Magnetic moments of NaLi2V6O12 (P-3)

The starting structure is that of NaLi2Ru6O12 (P-3), with Ru replaced by V.

Method
VASP relaxed the atoms and the lattice in PBE+U, with PBE PAW potentials (Li_sv, O, Na_pv, V_pv), a 520 eV cutoff, Gaussian smearing of 0.05 eV, U = 3.25 eV on V d and 3×3×8 k-points along the computed cell's own vectors. r2SCAN was run once at that geometry, with no U, from the same starting spins. The spins are collinear and spin–orbit coupling is left out, so no moment has an orbital part. An atom's moment is the part within a sphere round it, so the atoms' moments needn't add up to the cell's. In a test, such moments on V to Ni lay typically 0.2 to 0.4 μB from measured ordered moments. In a test, a search of spin orders like the one below ended with antiparallel spins for three in four known antiferromagnets, and with parallel ones for seven in eight ferromagnets.

Computing times, on virtual CPUs of a shared Intel Xeon server
Method | k-points | Work | Runs | Total CPU time
PBE+U (VASP) | 3×3×8 | 1 cell of 21 atoms, relaxed | 7 | 4.5 h
r2SCAN (VASP) | 3×3×8 | 1 cell of 21 atoms, fixed geometry | 1 | 70 min
A total includes any relaxation, mostly from another method's geometry, and further runs for band edges, spin states, other properties or references, whose cells and meshes can differ.

A machine-learned potential finds that the relaxed structure, once disturbed, distorts and gains about 12 meV per atom or more. In a metal, r2SCAN tends to overstate moments. The PBE+U formation energy is against the pure elements, each relaxed by the same method but with no U on V. It includes the fitted corrections of Wang et al. (2021) that the Materials Project uses: −0.687 eV for each O and −1.700 eV for each V. In a test on known compounds, such values lay typically 0.05 eV per atom from measured enthalpies, and over 0.18 in one case of ten. It doesn't show whether the crystal is stable against other compounds.

Structure
The crystal is trigonal (P-3). Its 21-atom cell in extended XYZ format, in Å:
21
Lattice="9.2553 0 0 -4.6277 8.0154 0 0 0 2.8888" pbc="T T T"
Li 4.628 2.672 2.163
Li 0 5.344 0.726
O 3.06 3.221 0.721
O -0.308 6.976 2.168
O 1.568 4.794 2.168
O -1.259 4.26 2.168
O 5.887 3.755 0.721
O -2.703 6.451 0.72
O 2.318 0.885 2.169
O 4.936 1.04 0.721
O 0.393 2.45 0.72
O 7.33 1.565 2.169
O 4.235 5.566 2.169
O 2.31 7.131 0.72
Na 0 0 0
V 1.717 2.781 2.163
V 5.988 0.096 2.163
V -1.361 7.919 0.725
V 6.178 5.138 2.163
V -1.55 2.878 0.725
V 2.911 5.234 0.725

Spin moments in μB, in the same order of atoms:
PBE+U: 0.00 0.00 −0.03 −0.03 −0.03 −0.03 −0.03 −0.05 −0.05 −0.03 −0.05 −0.05 −0.05 −0.05 0.00 1.50 1.50 1.50 1.50 1.50 1.50
r2SCAN: 0.00 0.00 −0.02 −0.02 −0.02 −0.02 −0.02 −0.07 −0.07 −0.02 −0.07 −0.07 −0.07 −0.07 0.00 1.50 1.50 1.50 1.50 1.50 1.50

Results
Property | Method and value
Net spin moment of the 21-atom cell | PBE+U gives 9.00 μB, r2SCAN gives 9.00 μB
Formation energy | PBE+U gives −2.458 eV/atom
Volume | PBE+U gives 10.20 Å³ per atom

In PBE+U the state given has parallel spins, and no gap or one of under 0.1 eV. Its spins started with sizes of 3 μB on V. The crystal was first relaxed from a start with parallel spins, and two other patterns of signs were then tried at that geometry. The first state is the one given. The nearest other had antiparallel spins that don't cancel, with a net moment of 3.00 μB for this cell, and lay 24 meV per atom of V above it. An order that wasn't tried may lie lower. The relaxation kept the symmetry of the atoms and their starting spins. Any distortions of under 0.02 Å were then averaged out.